Tetragonal LiPdAu from first principles

LiPdAu was modelled from LiPt2 (Fd-3m) by replacing Pt by Pd, then making a 2 + 2 superlattice of Pd and Au (001) planes.

VASP relaxed the cell in r2SCAN, with PBE PAW potentials (Li_sv, Pd, Au), a 520 eV cutoff, Gaussian smearing of 0.1 eV. A copy was also relaxed with PBEsol (VASP), the machine-learned potential PET-MAD-S 1.6 and MS0 (VASP).

Computing times, on virtual CPUs of a shared AMD EPYC server
Method | k-points | One run
r2SCAN (VASP) | 6×6×4 | not given
r2SCAN (GPAW) | 6×6×4 | 5.2 min on 8 CPUs
PBEsol (VASP) | 6×6×4 | not given
rSCAN (VASP) | 6×6×4 | not given
MS0 (VASP) | 6×6×4 | not given
PET-MAD-S 1.6 | n/a | under 1 s on 1 CPU
One run is the wall time to compute the 12-atom cell from scratch, at fixed geometry with those k-points, plus any analysis of its bands, orbitals and charges, which differs between methods.

MS0 is the first meta-GGA “made simple”. The density of states is a broadened average over interpolated bands, and can be 20% or more from the value at the Fermi level itself.

data_LiPdAu
_symmetry_space_group_name_H-M 'P-4m2'
_symmetry_Int_Tables_number 115
_cell_length_a 5.333
_cell_length_b 5.333
_cell_length_c 7.584
_cell_angle_alpha 90
_cell_angle_beta 90
_cell_angle_gamma 90
loop_
_atom_site_label
_atom_site_fract_x
_atom_site_fract_y
_atom_site_fract_z
Li1 0 0.5 0.2876
Li2 0 0 0
Li3 0.5 0.5 0.5
Au1 0.5 0.2507 0.1319
Pd1 0.2501 0 0.3801

Method | Formation energy (eV/atom) | Volume per atom (Å³) | Bulk modulus (GPa) | Density of states within 0.4 eV of E_F (states/eV per atom)
r2SCAN | −0.313 | 17.98 | n/a | 0.39
PBEsol | −0.264 | 17.54 | n/a | 0.41
PET-MAD-S 1.6 | −0.308 | 17.92 | 91 | n/a
MS0 | −0.348 | 17.27 | n/a | 0.41

It has no band gap in r2SCAN, and the states at the Fermi level are mainly Pd d. Local-orbital BLYP in the program SIESTA disagrees on the volume per atom, giving 19.58 Å³.

At 0 K, PET-MAD-S 1.6 finds no imaginary vibration in a supercell of 48 atoms.